Computed properties of Sr3HfSn2O9 (P4/mmm)

This crystal was built from Sr3HfTi2O9 (P4/mmm; itself made from SrTiO3 by substitution) by replacing Ti by Sn.

Method
The geometry is from PBE (VASP, 520 eV cutoff) under symmetry constraints. Single-point runs followed with r2SCAN (VASP). Values from the machine-learned potential CHGNet 0.3.0 follow a separate relaxation.

Computing times, on virtual CPUs of a shared server
Method | k-points | One run
PBE (VASP) | 8×8×3 | 2.9 min on 6 CPUs
r2SCAN (VASP) | 8×8×3 | 10 min on 4 CPUs
CHGNet 0.3.0 | n/a | under 1 s on 1 CPU
One run is the wall time to compute the 15-atom cell from scratch, at fixed geometry with those k-points, plus any analysis of its bands, orbitals and charges, which differs between methods.

A machine-learned potential finds that this structure, once disturbed, distorts and gains at least 10 meV per atom.

Structure
{"space_group": "P4/mmm (No. 123)", "abc_angstrom": [4.128, 4.128, 12.321], "angles": [90, 90, 90], "sites": [["O", "2h", 0.5, 0.5, 0.1673], ["O", "4i", 0, 0.5, 0.333], ["O", "1d", 0.5, 0.5, 0.5], ["O", "2f", 0, 0.5, 0], ["Sn", "2h", 0.5, 0.5, 0.3334], ["Sr", "2g", 0, 0, 0.1685], ["Sr", "1b", 0, 0, 0.5], ["Hf", "1c", 0.5, 0.5, 0]]}

Properties
Property | Method and value
Band gap (eV) | PBE gives 1.65, r2SCAN gives 2.33
Formation energy (eV/atom) | PBE gives −2.582
Volume per atom (Å³) | PBE gives 14.00, CHGNet 0.3.0 gives 14.04
Bulk modulus (GPa) | CHGNet 0.3.0 gives 158
Harmonic-mean electron mass (m_e) | PBE gives 0.261, r2SCAN gives 0.284

In PBE the gap is indirect; the valence edge is mainly O p; the conduction edge is mainly Sn s and O s.

Stability
At 0 K, CHGNet 0.3.0 finds it unstable, with imaginary vibration at the zone centre (down to 97i cm⁻¹).